Relaxed structures: PdCuIn4

In PdCuIn4, a fraction x of the Cu atoms was replaced by Co. Every composition used one cell of 12 atoms with 2 of these sites, and the atoms and the lattice relaxed.

PdCuIn4 (I422), relaxed in PBE (GPAW):
{"group": "I422", "cell": {"a": 6.692, "c": 5.539}, "sites": [["Cu", "2b", 0, 0, 0.5], ["In", "8j", 0.1616, 0.3384, 0.75], ["Pd", "2a", 0, 0, 0]]}
